Relaxed structures: HfWO5

In HfWO5, every Hf atom was replaced by Ti or Sn. Each began in the structure of HfWO5, and the atoms and the lattice relaxed within its symmetry.

TiWO5 (C2), relaxed in PBEsol (Quantum ESPRESSO):
{"group": "C2", "cell": {"a": 12.448, "b": 4.761, "c": 5.384, "beta": 103.0}, "sites": [["O", "2a", 0, 0.0961, 0], ["O", "2b", 0, 0.888, 0.5], ["O", "4c", 0.1094, 0.5455, 0.2298], ["O", "4c", 0.111, 0.4398, 0.7388], ["O", "4c", 0.2044, 0.9289, 0.8873], ["O", "4c", 0.2047, 0.0667, 0.3725], ["Ti", "4c", 0.1402, 0.7705, 0.5187], ["W", "4c", 0.1411, 0.2565, 0.0303]]}

TiWO5 (C2), held on the lattice of HfWO5, relaxed in r2SCAN (VASP):
{"group": "C2", "cell": {"a": 12.891, "b": 4.881, "c": 5.575, "beta": 103.36}, "sites": [["O", "2a", 0, 0.1231, 0], ["O", "2b", 0, 0.8647, 0.5], ["O", "4c", 0.1154, 0.4455, 0.7539], ["O", "4c", 0.1155, 0.5387, 0.2398], ["O", "4c", 0.202, 0.0586, 0.3665], ["O", "4c", 0.204, 0.9377, 0.8844], ["Ti", "4c", 0.1401, 0.7676, 0.5155], ["W", "4c", 0.1427, 0.258, 0.0326]]}

TiWO5 (C2), held on the lattice of HfWO5, relaxed in PBEsol (Quantum ESPRESSO):
{"group": "C2", "cell": {"a": 12.839, "b": 4.868, "c": 5.563, "beta": 103.22}, "sites": [["O", "2a", 0, 0.1272, 0], ["O", "2b", 0, 0.86, 0.5], ["O", "4c", 0.1163, 0.4488, 0.7569], ["O", "4c", 0.1169, 0.5366, 0.243], ["O", "4c", 0.2021, 0.0582, 0.3667], ["O", "4c", 0.204, 0.9397, 0.8866], ["Ti", "4c", 0.1403, 0.7664, 0.5141], ["W", "4c", 0.1432, 0.2567, 0.0323]]}
